Relaxed structures: LiScTe4

Shear strain was applied to LiScTe4 between [010] and [001]. The strain is the decrease of the right angle between them, in hundredths of a radian. Only the atoms relaxed in the strained cells.

LiScTe4 (P21/c), relaxed in LDA (SIESTA):
{"group": "P2_1/c", "cell": {"a": 6.842, "b": 6.885, "c": 6.875, "beta": 90.49}, "sites": [["Li", "2d", 0.5, 0, 0.5], ["Sc", "2a", 0, 0, 0], ["Te", "4e", 0.1235, 0.618, 0.1158], ["Te", "4e", 0.3837, 0.1154, 0.1202]]}

LiScTe4 (P21/c), +0.75% shear strain between [010] and [001], relaxed in PBEsol (VASP):
{"group": "P-1", "cell": {"a": 6.922, "b": 6.957, "c": 6.97, "alpha": 89.57, "beta": 90.0, "gamma": 89.61}, "sites": [["Li", "1e", 0.5, 0.5, 0], ["Li", "1f", 0.5, 0, 0.5], ["Sc", "1a", 0, 0, 0], ["Sc", "1g", 0, 0.5, 0.5], ["Te", "2i", 0.1187, 0.3856, 0.1173], ["Te", "2i", 0.12, 0.8867, 0.3839], ["Te", "2i", 0.3838, 0.883, 0.8892], ["Te", "2i", 0.3844, 0.3816, 0.6117]]}

LiScTe4 (P21/c), +0.75% shear strain between [010] and [001], relaxed in LDA (SIESTA):
{"group": "P-1", "cell": {"a": 6.842, "b": 6.875, "c": 6.885, "alpha": 89.57, "beta": 90.0, "gamma": 89.51}, "sites": [["Li", "1e", 0.5, 0.5, 0], ["Li", "1f", 0.5, 0, 0.5], ["Sc", "1a", 0, 0, 0], ["Sc", "1g", 0, 0.5, 0.5], ["Te", "2i", 0.1229, 0.3837, 0.1187], ["Te", "2i", 0.124, 0.8846, 0.3826], ["Te", "2i", 0.3833, 0.8806, 0.885], ["Te", "2i", 0.384, 0.3791, 0.6159]]}

LiScTe4 (P21/c), +1.5% shear strain between [010] and [001], relaxed in PBEsol (VASP):
{"group": "P-1", "cell": {"a": 6.922, "b": 6.957, "c": 6.97, "alpha": 89.14, "beta": 89.99, "gamma": 89.61}, "sites": [["Li", "1e", 0.5, 0.5, 0], ["Li", "1f", 0.5, 0, 0.5], ["Sc", "1a", 0, 0, 0], ["Sc", "1g", 0, 0.5, 0.5], ["Te", "2i", 0.1181, 0.385, 0.118], ["Te", "2i", 0.1206, 0.8873, 0.3845], ["Te", "2i", 0.3835, 0.8837, 0.8897], ["Te", "2i", 0.3848, 0.3809, 0.6122]]}

LiScTe4 (P21/c), +1.5% shear strain between [010] and [001], relaxed in LDA (SIESTA):
{"group": "P-1", "cell": {"a": 6.842, "b": 6.875, "c": 6.885, "alpha": 89.14, "beta": 89.99, "gamma": 89.51}, "sites": [["Li", "1e", 0.5, 0.5, 0], ["Li", "1f", 0.5, 0, 0.5], ["Sc", "1a", 0, 0, 0], ["Sc", "1g", 0, 0.5, 0.5], ["Te", "2i", 0.1223, 0.3832, 0.1193], ["Te", "2i", 0.1246, 0.8852, 0.3832], ["Te", "2i", 0.383, 0.8812, 0.8855], ["Te", "2i", 0.3844, 0.3784, 0.6163]]}

LiScTe4 (P21/c), +2.25% shear strain between [010] and [001], relaxed in PBEsol (VASP):
{"group": "P-1", "cell": {"a": 6.922, "b": 6.957, "c": 6.97, "alpha": 88.71, "beta": 89.99, "gamma": 89.61}, "sites": [["Li", "1e", 0.5, 0.5, 0], ["Li", "1f", 0.5, 0, 0.5], ["Sc", "1a", 0, 0, 0], ["Sc", "1g", 0, 0.5, 0.5], ["Te", "2i", 0.1174, 0.3843, 0.1187], ["Te", "2i", 0.1212, 0.8879, 0.3852], ["Te", "2i", 0.3831, 0.8842, 0.8903], ["Te", "2i", 0.3851, 0.3802, 0.6128]]}

LiScTe4 (P21/c), +2.25% shear strain between [010] and [001], relaxed in LDA (SIESTA):
{"group": "P-1", "cell": {"a": 6.842, "b": 6.875, "c": 6.885, "alpha": 88.71, "beta": 89.99, "gamma": 89.51}, "sites": [["Li", "1e", 0.5, 0.5, 0], ["Li", "1f", 0.5, 0, 0.5], ["Sc", "1a", 0, 0, 0], ["Sc", "1g", 0, 0.5, 0.5], ["Te", "2i", 0.1216, 0.3826, 0.12], ["Te", "2i", 0.1252, 0.8858, 0.384], ["Te", "2i", 0.3827, 0.8818, 0.8862], ["Te", "2i", 0.3847, 0.3778, 0.6169]]}
